Relaxed structures: ZrTiTe4

In ZrTiTe4, one Ti atom in 4 was replaced by Al, V or Hf. All runs used one cell of 24 atoms, in which the atoms and the lattice relaxed.

ZrTiTe4 (P2/m), relaxed in PBE+D3(BJ) (VASP):
{"group": "P2/m", "cell": {"a": 6.447, "b": 3.795, "c": 6.567, "beta": 90.15}, "sites": [["Te", "2m", 0.2807, 0, 0.677], ["Te", "2n", 0.2704, 0.5, 0.1567], ["Ti", "1a", 0, 0, 0], ["Zr", "1f", 0, 0.5, 0.5]]}

Al substituting for Ti in ZrTiTe4 (P2/m), 1 in 4, relaxed in PBE+D3(BJ) (VASP):
{"group": "C2/m", "cell": {"a": 12.857, "b": 15.31, "c": 9.239, "beta": 134.02}, "sites": [["Al", "2a", 0, 0, 0], ["Te", "4i", 0.1958, 0.5, 0.6698], ["Te", "4i", 0.1982, 0, 0.676], ["Te", "8j", 0.052, 0.127, 0.8416], ["Te", "8j", 0.0588, 0.3759, 0.846], ["Te", "8j", 0.1989, 0.2504, 0.6779], ["Ti", "2b", 0, 0.5, 0], ["Ti", "4g", 0, 0.254, 0], ["Zr", "8j", 0.2477, 0.3743, 0.4964]]}

V substituting for Ti in ZrTiTe4 (P2/m), 1 in 4, spin-polarized, relaxed in PBE+D3(BJ) (VASP):
{"group": "C2/m", "cell": {"a": 12.907, "b": 15.12, "c": 9.184, "beta": 134.53}, "sites": [["Te", "4i", 0.1975, 0, 0.6753], ["Te", "4i", 0.1991, 0.5, 0.6805], ["Te", "8j", 0.0559, 0.3749, 0.8431], ["Te", "8j", 0.058, 0.1239, 0.8456], ["Te", "8j", 0.1979, 0.2497, 0.6768], ["Ti", "2b", 0, 0.5, 0], ["Ti", "4g", 0, 0.2492, 0], ["V", "2a", 0, 0, 0], ["Zr", "8j", 0.2474, 0.1243, 0.4942]]}

Hf substituting for Ti in ZrTiTe4 (P2/m), 1 in 4, relaxed in PBE+D3(BJ) (VASP):
{"group": "C2/m", "cell": {"a": 12.954, "b": 15.277, "c": 9.235, "beta": 134.36}, "sites": [["Hf", "2a", 0, 0, 0], ["Te", "4i", 0.1926, 0.5, 0.6684], ["Te", "4i", 0.1996, 0, 0.6781], ["Te", "8j", 0.0562, 0.3751, 0.8439], ["Te", "8j", 0.0563, 0.1285, 0.8381], ["Te", "8j", 0.1995, 0.2504, 0.677], ["Ti", "2b", 0, 0.5, 0], ["Ti", "4g", 0, 0.2508, 0], ["Zr", "8j", 0.2493, 0.3747, 0.4978]]}
